Relaxed structures: CaGaN

Films of CaGaN with (100) faces were cut to different thicknesses. Each has the bulk's composition, and bare surfaces. The in-plane lattice was held at the bulk's, and all atoms relaxed.

CaGaN (P4/nmm), relaxed in PBEsol (VASP):
{"group": "P4/nmm", "origin": 2, "cell": {"a": 3.538, "c": 7.467}, "sites": [["Ca", "2c", 0.25, 0.25, 0.3509], ["Ga", "2c", 0.25, 0.25, 0.9182], ["N", "2c", 0.25, 0.25, 0.6712]]}

The (100) surface of CaGaN (P4/nmm), 3.5 Å film, relaxed in PBEsol (VASP):
6
Lattice="3.5386 0 0 0 7.4659 0 0 0 14.7661" pbc="T T F"
Ca 1.769 4.705 6.449
Ga 1.769 0.707 6.627
N 1.769 2.477 6.999
N 0 4.989 7.767
Ga 0 6.759 8.139
Ca 0 2.76 8.317

The (100) surface of CaGaN (P4/nmm), 5.3 Å film, relaxed in PBEsol (VASP):
9
Lattice="3.5386 0 0 0 7.4659 0 0 0 16.5322" pbc="T T F"
Ga 1.769 0.713 6.342
N 1.769 2.487 6.642
Ca 1.769 4.73 6.606
Ca 0 2.531 8.266
N 0 5.006 8.266
Ga 0 6.912 8.266
N 1.769 2.487 9.891
Ca 1.769 4.73 9.927
Ga 1.769 0.713 10.19

The (100) surface of CaGaN (P4/nmm), 7.1 Å film, relaxed in PBEsol (VASP):
12
Lattice="3.5386 0 0 0 7.4659 0 0 0 18.2984" pbc="T T F"
Ga 1.769 0.72 6.545
Ca 1.769 4.745 6.566
N 1.769 2.498 6.792
N 0 5.02 8.069
Ga 0 6.891 8.177
Ca 0 2.603 8.331
Ca 1.769 4.863 9.968
Ga 1.769 0.575 10.122
N 1.769 2.446 10.229
N 0 4.968 11.506
Ca 0 2.721 11.733
Ga 0 6.746 11.754

The (100) surface of CaGaN (P4/nmm), 8.8 Å film, relaxed in PBEsol (VASP):
15
Lattice="3.5386 0 0 0 7.4659 0 0 0 20.0645" pbc="T T F"
Ga 1.769 0.71 6.523
Ca 1.769 4.741 6.623
N 1.769 2.491 6.695
N 0 5 8.177
Ga 0 6.879 8.208
Ca 0 2.586 8.299
Ga 1.769 0.597 10.032
N 1.769 2.449 10.032
Ca 1.769 4.849 10.032
Ca 0 2.586 11.765
N 0 5 11.887
Ga 0 6.879 11.857
N 1.769 2.491 13.369
Ca 1.769 4.741 13.442
Ga 1.769 0.71 13.542
